Monoclinic Ti3VO8 from first principles

The starting structure is that of TiO2 (C2/m), with 1/4 of the Ti replaced by V in one ordered arrangement.

Structure relaxed by PBE in the program VASP. Also run on that structure: TPSS (VASP). Relaxed separately: the machine-learned potential PET-OMat-S+D3(BJ).

Computing times, on virtual CPUs of a shared server
Method | k-points | One run
PBE (VASP) | 7×7×4 | 3.9 min on 8 CPUs
TPSS (VASP) | 7×7×4 | 5 min on 16 CPUs
PET-OMat-S+D3(BJ) | n/a | under 1 s on 1 CPU
One run is the wall time to compute the 12-atom cell from scratch, at fixed geometry with those k-points, plus any analysis of its bands, orbitals and charges, which differs between methods.

The spins were started parallel, and another order may lie lower.

The crystal is monoclinic (Cm). Its primitive cell in fractional coordinates:
a, b, c = 6.417, 6.417, 6.586 Å; α, β, γ = 106.29°, 106.29°, 34.05°
O 0.0587 0.0587 0.3747
O 0.6388 0.6388 0.7145
O 0.1353 0.1353 0.0125
O 0.9429 0.9429 0.634
O 0.7367 0.7367 0.3488
O 0.8685 0.8685 0.9956
O 0.2643 0.2643 0.6529
O 0.3586 0.3586 0.2959
Ti 0.8049 0.8049 0.715
Ti 0.0991 0.0991 0.6928
Ti 0.897 0.897 0.288
V 0.1952 0.1952 0.2753

Ti has 6 O at 1.78 to 2.31 Å; V has 5 O at 1.67 to 1.97 Å.

At 0 K, PET-OMat-S+D3(BJ) finds no imaginary vibration at the zone centre.

Property | Method and value
Band gap (eV) | PBE gives 0.33, TPSS gives 0.54
Formation energy (eV/atom) | PBE gives −2.894
Spin moment per atom (μB) | PBE gives 0.08, TPSS gives 0.08
Volume per atom (Å³) | PBE gives 12.10, PET-OMat-S+D3(BJ) gives 12.00
Bulk modulus (GPa) | PET-OMat-S+D3(BJ) gives 175

In PBE the valence edge is mainly V d; the conduction edge is mainly Ti d and V d.